Computed properties of Pb2SSe (Pmm2)

The starting structure is that of PbS (Pmmn), with 1/2 of the S replaced by Se in one ordered arrangement.

GPAW relaxed the cell in PBE, with GPAW's PBE PAW data sets, plane waves to 550 eV, Gaussian smearing of 0.1 eV. That geometry also served for the hybrid HSE03 (VASP) and MS2 (VASP). A copy was also relaxed with the machine-learned potential PET-OMAD-S.

Computing times, on virtual CPUs of a shared server
Method | k-points | One run
PBE (GPAW) | 9×7×9 | 2.2 min on 2 CPUs
MS2 (VASP) | 9×7×9 | not given
HSE03 (VASP) | 5×4×5 | not given
PET-OMAD-S | n/a | under 1 s on 1 CPU
One run is the wall time to compute the 4-atom cell from scratch, at fixed geometry with those k-points, plus any analysis of its bands, orbitals and charges, which differs between methods.

Spin-orbit coupling is left out of the properties listed below, though the crystal holds Pb. The formation energy's elemental references include the S8 molecule.

The crystal is orthorhombic (Pmm2). Its primitive cell in extended XYZ format, in Å:
4
Lattice="4.3139 0 0 0 6.1096 0 0 0 4.3558" pbc="T T T"
S 2.157 0 3.365
Se 0 3.055 1.131
Pb 0 0 0.956
Pb 2.157 3.055 3.259

Property | Method and value
Band gap (eV) | PBE gives 0.42, HSE03 gives 0.78, MS2 gives 0.56
Formation energy (eV/atom) | PBE gives −0.544, PET-OMAD-S gives −0.529
Volume per atom (Å³) | PBE gives 28.70, PET-OMAD-S gives 27.12
Harmonic-mean electron mass (m_e) | PBE gives 0.123, MS2 gives 0.137
Harmonic-mean hole mass (m_e) | PBE gives 0.12
Highest TO phonon at Γ (cm⁻¹) | PBE gives 104, PET-OMAD-S gives 90

In PBE the gap is direct; the valence edge is mainly Se p and Pb s; the conduction edge is mainly Pb p and Se s.

The measured band gap is 0.325 eV at 300 K (quoted by Dudarev, 2023; on samples of about this composition whose sites are disordered), while HSE03 gives 0.78 eV.

The polar vibrations of monochalcogenides of Ge, Sn or Pb are sensitive to the pseudopotential, the basis and, with a narrow gap or none, the k-mesh. Under one functional, two programs can differ on them by tens of cm⁻¹, and even on whether the cell is stable, so a difference between methods needn't come from the functional. At 0 K, PBE finds it unstable, with imaginary vibration at the zone centre (down to 36i cm⁻¹).